Monoclinic Na2LaSbSe4 from first principles

This crystal was modelled from Li2LaBiSe4 (P2/m) by replacing Li by Na, then replacing Bi by Sb.

We optimised the atoms and lattice with plane-wave PBEsol in VASP, keeping the symmetry. For comparison we relaxed it with the hybrid HSE06 (VASP) and the machine-learned potential PET-MAD-S 1.6.

Computing times, on virtual CPUs of a shared AMD EPYC server
Method | k-points | One run
PBEsol (VASP) | 4×6×4 | 3.4 min on 1 CPU
r2SCAN (VASP) | 4×6×4 | 2.7 min on 4 CPUs
r2SCAN-L (VASP) | 4×6×4 | 4.3 min on 4 CPUs
r2SCAN0 (VASP) | 2×4×2 | 3.3 min on 8 CPUs
HSE06 (VASP) | 2×4×2 | 3.6 min on 16 CPUs
RPA@r2SCAN (VASP) | n/a | 3.1 h on 16 CPUs
PET-MAD-S 1.6 | n/a | under 1 s on 1 CPU
One run is the wall time to compute the 8-atom cell from scratch, at fixed geometry with those k-points, plus any analysis of its bands, orbitals and charges, which differs between methods. Semilocal runs correct the energies, forces and stresses of HSE06 (VASP) for a coarse k-mesh, and a single run's time leaves them out. The RPA's time for a cell covers about twenty starts of its program, on the primitive cell and several k-meshes, which count as one run.

Spin-orbit coupling is left out of the properties listed below, though the crystal holds Sb. The HSE06 k-mesh is coarse, which can put its gap about 0.05 eV off.

Property | PBEsol | HSE06 | PET-MAD-S 1.6
Band gap (eV) | 1.01 | 1.57 | n/a
Formation energy (eV/atom) | −1.168 | −1.313 | −1.365
Volume per atom (Å³) | 26.55 | 27.15 | 27.27
Bulk modulus (GPa) | 38 | n/a | 36
Harmonic-mean hole mass (m_e) | 0.40 | n/a | n/a

In PBEsol the gap is indirect; the valence edge is mainly Se p and Sb s; the conduction edge is mainly Sb p and Se s. r2SCAN0 typically makes a semiconductor's gap 0.7 eV too wide. The hybrid r2SCAN0 in the program VASP disagrees on the band gap, giving 2.37 eV.

At 0 K, PBEsol finds no imaginary vibration at the zone centre, though PET-MAD-S 1.6 finds it unstable, with imaginary vibration at the zone centre (down to 51i cm⁻¹). The RPA's numerical error is about 5 meV per atom in a crystal with a clear gap and 15 in one without, or at times three times that, so it doesn't resolve smaller differences. In RPA@r2SCAN (VASP), at the PBEsol geometry and so with some strain energy, this crystal's formation energy from the elements is −1.318 eV/atom.

{"space_group": "P2/m (No. 10)", "abc_angstrom": [7.298, 4.216, 7.321], "angles": [90, 109.45, 90], "sites": [["Na", "1a", 0, 0, 0], ["Na", "1f", 0, 0.5, 0.5], ["Se", "2m", 0.7373, 0, 0.2559], ["Se", "2n", 0.2656, 0.5, 0.2642], ["La", "1e", 0.5, 0.5, 0], ["Sb", "1g", 0.5, 0, 0.5]]}